Relaxed structures: Cd2Zn3SeTe4

In Cd2Zn3SeTe4, every Cd atom was replaced by Mg or Hg. Each began in the structure of Cd2Zn3SeTe4, and the atoms and the lattice relaxed within its symmetry.

Cd2Zn3SeTe4 (R3m), relaxed in r2SCAN:
{"group": "R3m", "cell": {"a": 4.383, "c": 53.937}, "sites": [["Cd", "3a", 0, 0, 0.1002], ["Cd", "3a", 0, 0, 0.4986], ["Se", "3a", 0, 0, 0.4496], ["Te", "3a", 0, 0, 0.0476], ["Te", "3a", 0, 0, 0.2511], ["Te", "3a", 0, 0, 0.6493], ["Te", "3a", 0, 0, 0.853], ["Zn", "3a", 0, 0, 0.3002], ["Zn", "3a", 0, 0, 0.6984], ["Zn", "3a", 0, 0, 0.902]]}

Mg2Zn3SeTe4 (R3m), relaxed in r2SCAN:
{"group": "R3m", "cell": {"a": 4.346, "c": 53.363}, "sites": [["Mg", "3a", 0, 0, 0.5023], ["Mg", "3a", 0, 0, 0.8983], ["Se", "3a", 0, 0, 0.5506], ["Te", "3a", 0, 0, 0.1487], ["Te", "3a", 0, 0, 0.3503], ["Te", "3a", 0, 0, 0.7495], ["Te", "3a", 0, 0, 0.9508], ["Zn", "3a", 0, 0, 0.0991], ["Zn", "3a", 0, 0, 0.3007], ["Zn", "3a", 0, 0, 0.6999]]}

Mg2Zn3SeTe4 (R3m), relaxed in PBEsol:
{"group": "R3m", "cell": {"a": 4.318, "c": 53.084}, "sites": [["Mg", "3a", 0, 0, 0.1015], ["Mg", "3a", 0, 0, 0.4977], ["Se", "3a", 0, 0, 0.4493], ["Te", "3a", 0, 0, 0.0488], ["Te", "3a", 0, 0, 0.2507], ["Te", "3a", 0, 0, 0.6497], ["Te", "3a", 0, 0, 0.8517], ["Zn", "3a", 0, 0, 0.3002], ["Zn", "3a", 0, 0, 0.6991], ["Zn", "3a", 0, 0, 0.9012]]}

Hg2Zn3SeTe4 (R3m), relaxed in PBEsol:
{"group": "R3m", "cell": {"a": 4.359, "c": 53.565}, "sites": [["Hg", "3a", 0, 0, 0.0997], ["Hg", "3a", 0, 0, 0.4987], ["Se", "3a", 0, 0, 0.4498], ["Te", "3a", 0, 0, 0.0472], ["Te", "3a", 0, 0, 0.2511], ["Te", "3a", 0, 0, 0.6492], ["Te", "3a", 0, 0, 0.8533], ["Zn", "3a", 0, 0, 0.3002], ["Zn", "3a", 0, 0, 0.6984], ["Zn", "3a", 0, 0, 0.9022]]}

Hg2Zn3SeTe4 (R3m), held on the lattice of Cd2Zn3SeTe4, relaxed in r2SCAN:
{"group": "R3m", "cell": {"a": 4.383, "c": 53.94}, "sites": [["Hg", "3a", 0, 0, 0.5012], ["Hg", "3a", 0, 0, 0.9004], ["Se", "3a", 0, 0, 0.5502], ["Te", "3a", 0, 0, 0.1466], ["Te", "3a", 0, 0, 0.3507], ["Te", "3a", 0, 0, 0.7488], ["Te", "3a", 0, 0, 0.9528], ["Zn", "3a", 0, 0, 0.0978], ["Zn", "3a", 0, 0, 0.3017], ["Zn", "3a", 0, 0, 0.6998]]}

Hg2Zn3SeTe4 (R3m), held on the lattice of Cd2Zn3SeTe4, relaxed in PBEsol:
{"group": "R3m", "cell": {"a": 4.347, "c": 53.454}, "sites": [["Hg", "3a", 0, 0, 0.5013], ["Hg", "3a", 0, 0, 0.9003], ["Se", "3a", 0, 0, 0.5502], ["Te", "3a", 0, 0, 0.1466], ["Te", "3a", 0, 0, 0.3508], ["Te", "3a", 0, 0, 0.7489], ["Te", "3a", 0, 0, 0.9528], ["Zn", "3a", 0, 0, 0.0977], ["Zn", "3a", 0, 0, 0.3016], ["Zn", "3a", 0, 0, 0.6998]]}
